Cubic FeCoNi2 from first principles

The starting structure is that of Ni3Fe (Fm-3m), with 1/3 of the Ni replaced by Co in one ordered arrangement.

PBEsol: plane-wave DFT (VASP), gave the structure
MACE-MPA-0: machine-learned potential, relaxed for itself
r2SCAN: meta-GGA DFT (VASP), at the PBEsol geometry

Computing times, on virtual CPUs of a shared server
Method | k-points | One run
PBEsol (VASP) | 12×12×12 | 1.7 min on 1 CPU
r2SCAN (VASP) | 12×12×12 | 4.2 min on 2 CPUs
MACE-MPA-0 | n/a | under 1 s on 1 CPU
One run is the wall time to compute the 4-atom cell from scratch, at fixed geometry with those k-points, plus any analysis of its bands, orbitals and charges, which differs between methods.

A machine-learned potential finds that this structure, once disturbed, distorts and gains at least 172 meV per atom. The density of states is a broadened average over interpolated bands, and can be 20% or more from the value at the Fermi level itself. The Fermi velocity is from interpolated bands, which at times puts it 10 to 20% too low. Bulk FeCoNi2 was computed with parallel spins. At its relaxed geometry under PBEsol, one antiparallel start ends about 55 meV per magnetic atom higher, and no other order was tried.

data_FeCoNi2
_symmetry_space_group_name_H-M 'Fm-3m'
_symmetry_Int_Tables_number 225
_cell_length_a 5.564
_cell_length_b 5.564
_cell_length_c 5.564
_cell_angle_alpha 90
_cell_angle_beta 90
_cell_angle_gamma 90
loop_
_atom_site_label
_atom_site_fract_x
_atom_site_fract_y
_atom_site_fract_z
Fe1 0 0 0
Co1 0 0 0.5
Ni1 0.25 0.25 0.25

Property | PBEsol | MACE-MPA-0 | r2SCAN
Formation energy (eV/atom) | 0.136 | 0.089 | n/a
Spin moment per atom (μB) | 1.41 | n/a | 1.57
Volume per atom (Å³) | 10.77 | 11.41 | n/a
Density of states at E_F (states/eV per atom) | 1.76 | n/a | 0.84
Mean Fermi velocity (10⁵ m/s) | 1.9 | n/a | 3.9

It has no band gap in PBEsol, and the states at the Fermi level are mainly Ni d and Co d.

At 0 K, MACE-MPA-0 finds it unstable against strain. In PBEsol it is unstable against its elements.